TaTi3Ge4Si4 (C2)

This crystal was derived from ZrTi3Ge4Si4 (C2; itself made from TiSi2 by substitution) by replacing Zr by Ta.

How was it computed?
r2SCAN: meta-GGA DFT (VASP), gave the structure
PBEsol: plane-wave DFT (VASP), relaxed for itself
PET-OMat-S: machine-learned potential, relaxed for itself

Computing times, on virtual CPUs of a shared server
Method | k-points | One run
r2SCAN (VASP) | 7×7×4 | not given
r2SCAN (GPAW) | 7×7×4 | 5 min on 8 CPUs
PBEsol (VASP) | 7×7×4 | not given
SCAN (GPAW) | 7×7×4 | 5.3 min on 8 CPUs
PET-OMat-S | n/a | under 1 s on 1 CPU
One run is the wall time to compute the 12-atom cell from scratch, at fixed geometry with those k-points, plus any analysis of its bands, orbitals and charges, which differs between methods.

The density of states is a broadened average over interpolated bands, and can be 20% or more from the value at the Fermi level itself.

What does the calculation predict?
Property | Method and value
Formation energy (eV/atom) | r2SCAN gives −0.418, PBEsol gives −0.551, PET-OMat-S gives −0.450
Volume per atom (Å³) | r2SCAN gives 14.97, PBEsol gives 14.73, PET-OMat-S gives 15.26
Bulk modulus (GPa) | PET-OMat-S gives 135
Density of states within 0.4 eV of E_F (states/eV per atom) | r2SCAN gives 0.28, PBEsol gives 0.30

It has no band gap in r2SCAN, and the states at the Fermi level are mainly Ti d.

What is known of its stability?
At 0 K, PET-OMat-S finds no imaginary vibration in a supercell of 48 atoms.

Where are the atoms?
The crystal is monoclinic (C2). Its primitive cell in extended XYZ format, in Å:
12
Lattice="-0.0051 -2.4549 -4.2236 -0.0051 2.4549 -4.2236 8.6632 0 0.0047" pbc="T T T"
Si 2.184 1.177 -3.465
Si 4.347 0.02 -5.609
Si 4.306 0.02 -2.833
Si 6.469 1.177 -4.977
Ti 2.198 -1.222 -2.105
Ti -0.005 0.017 -4.224
Ti 6.456 -1.222 -6.338
Ge 2.166 -1.177 -4.969
Ge 6.487 -1.177 -3.473
Ge 8.631 -0.026 -1.372
Ge 0.022 -0.026 -7.071
Ta 4.327 2.439 -4.221